Computed properties of RhNi4 (I4/mmm)

The starting structure is a calculated one from the Alexandria database (agm003193737).

PBEsol: plane-wave DFT, gave the structure
HSE06: hybrid DFT, at the PBEsol geometry
MACE-MPA-0: machine-learned potential, relaxed for itself
r2SCAN: meta-GGA DFT, relaxed for itself

Computing times, on virtual CPUs of a shared AMD EPYC server
Method | k-points | One run
PBEsol | 15×15×15 | 96 s on 1 CPU
r2SCAN | 15×15×15 | 1.7 min on 1 CPU
HSE06 | 14×14×14 | 74 s on 16 CPUs
HSE12s | 14×14×14 | 76 s on 16 CPUs
MACE-MPA-0 | n/a | under 1 s on 1 CPU
PBEsol+DMFT (w2dynamics) | 14×14×14 | not given
One run is the wall time to compute the 5-atom cell from scratch, at fixed geometry with those k-points, plus any analysis of its bands, orbitals and charges, which differs between methods. DMFT's k-points and times are for primitive cells, which can have fewer atoms, and one run covers its bands and all the iterations of its loop.

HSE06 tends to make a metal's bands too wide and its moments too large, so a GGA is often nearer to measurement. The density of states is a broadened average over interpolated bands, and can be 20% or more from the value at the Fermi level itself. Bulk RhNi4 was computed with parallel spins. At its relaxed geometry under PBEsol, the lower of two antiparallel starts ends within 15 meV per magnetic atom, so the true order is left open. A review of the runs doubts the spin moment per atom and density of states from HSE06 and HSE12s, as the run may have ended in a false, metastable or unconverged electronic or spin state.

{"space_group": "I4/mmm (No. 139)", "abc_angstrom": [2.531, 2.531, 17.392], "angles": [90, 90, 90], "sites": [["Ni", "4e", 0, 0, 0.2023], ["Ni", "4e", 0, 0, 0.3943], ["Rh", "2a", 0, 0, 0]]}

At 0 K, PBEsol finds no imaginary vibration at the zone centre. In PBEsol it is unstable against its elements.

Formation energy (eV/atom): PBEsol gives 0.048, MACE-MPA-0 gives 0.033
Spin moment per atom (μB): PBEsol gives 0.62, HSE06 gives 0.92, r2SCAN gives 0.80
Volume per atom (Å³): PBEsol gives 11.14, MACE-MPA-0 gives 11.70
Bulk modulus (GPa): PBEsol gives 236, MACE-MPA-0 gives 221
Density of states at E_F (states/eV per atom): PBEsol gives 1.67, HSE06 gives 0.45, r2SCAN gives 1.14
Shear modulus (GPa): PBEsol gives 113, MACE-MPA-0 gives 100
Debye temperature from elasticity (K): PBEsol gives 497, MACE-MPA-0 gives 473
Highest phonon at Γ (cm⁻¹): PBEsol gives 285, MACE-MPA-0 gives 253

It has no band gap in PBEsol, and the states at the Fermi level are mainly Ni d. It has none in HSE06 or HSE12s either. Dynamical mean-field theory (PBEsol+DMFT in w2dynamics; U = 8.5 eV and J = 0.93 eV on Ni d; U = 4.5 eV and J = 0.67 eV on Rh d) describes the paramagnet at 600 K. Such results depend on U and J. The paramagnet is a Fermi liquid. It has a mass enhancement of 2.0 and no large unscreened d moment.